Ag3AuIn8 (I4/m)

This crystal was built from AgIn2 (I4/mcm) by replacing 25% of the Ag by Au in an ordered pattern, then rearranging the Au and Ag atoms into a pattern of space group I4/m.

Our DFT code relaxed the cell in r2SCAN, with our DFT code's soft PAW datasets, plane waves to 500 eV, Gaussian smearing of 0.1 eV. A copy was also relaxed with PBEsol (our DFT code) and the machine-learned potential PET-MAD-S 1.6.

Computing times, on virtual CPUs of a shared AMD EPYC server
Method | k-points | One run
r2SCAN (our DFT code) | 4×4×4 | 88 s on 2 CPUs
r2SCAN (VASP) | 4×4×4 | not given
PBEsol (our DFT code) | 4×4×4 | 55 s on 2 CPUs
r2SCAN+SOC (our DFT code) | 4×4×4 | 1.7 min on 8 CPUs
HSE06 (our DFT code) | 4×4×4 | 71 s on 16 CPUs
HSE12 (our DFT code) | 4×4×4 | 80 s on 16 CPUs
PET-MAD-S 1.6 | n/a | under 1 s on 1 CPU
One run is the wall time to compute the 24-atom cell from scratch, at fixed geometry with those k-points, plus any analysis of its bands, orbitals and charges, which differs between methods.

The density of states is a broadened average over interpolated bands, and can be 20% or more from the value at the Fermi level itself. The k-mesh alone can make changes of about 3% in the density of states, so its trend here is hardly resolved.

data_Ag3AuIn8
_symmetry_space_group_name_H-M 'I4/m'
_symmetry_Int_Tables_number 87
_cell_length_a 9.633
_cell_length_b 9.633
_cell_length_c 11.614
_cell_angle_alpha 90
_cell_angle_beta 90
_cell_angle_gamma 90
loop_
_atom_site_label
_atom_site_fract_x
_atom_site_fract_y
_atom_site_fract_z
Au1 0 0 0.3684
Ag1 0 0 0.1205
Ag2 0 0.5 0.1248
In1 0.2495 0.0938 0.2493
In2 0.0995 0.251 0
In3 0.4131 0.2544 0

At 0 K, PET-MAD-S 1.6 finds no imaginary vibration at the zone centre.

Formation energy (eV/atom): r2SCAN gives −0.082, PBEsol gives −0.088, PET-MAD-S 1.6 gives −0.070
Volume per atom (Å³): r2SCAN gives 22.45, PBEsol gives 21.78, PET-MAD-S 1.6 gives 22.52
Bulk modulus (GPa): PET-MAD-S 1.6 gives 55
Density of states within 0.4 eV of E_F (states/eV per atom): r2SCAN gives 0.34, PBEsol gives 0.36

It has no band gap in r2SCAN. It has none in HSE06 or HSE12 either. With 6×6×6 k-points in place of 4×4×4, r2SCAN gives a density of states within 0.4 eV of E_F of 0.37 states/eV per atom.